Relaxed structures: Ge3Si3N8

In Ge3Si3N8, every Si atom was replaced by Sn or Hf. Each began in the structure of Ge3Si3N8, and the atoms and the lattice relaxed within its symmetry.

Ge3Sn3N8 (R3), relaxed in PBE (Quantum ESPRESSO):
{"group": "R3", "cell": {"a": 10.188, "c": 6.313}, "sites": [["Ge", "9b", 0.1662, 0.7074, 0.5782], ["N", "3a", 0, 0, 0.4678], ["N", "3a", 0, 0, 0.9542], ["N", "9b", 0.1414, 0.798, 0.8297], ["N", "9b", 0.1573, 0.3475, 0.3662], ["Sn", "9b", 0.1709, 0.4519, 0.0853]]}

Ge3Hf3N8 (R3), relaxed in PBE (Quantum ESPRESSO):
{"group": "R3", "cell": {"a": 10.132, "c": 6.478}, "sites": [["Ge", "9b", 0.1639, 0.7065, 0.5746], ["Hf", "9b", 0.1719, 0.4491, 0.0894], ["N", "3a", 0, 0, 0.4603], ["N", "3a", 0, 0, 0.9456], ["N", "9b", 0.1417, 0.7907, 0.8295], ["N", "9b", 0.153, 0.3484, 0.3711]]}
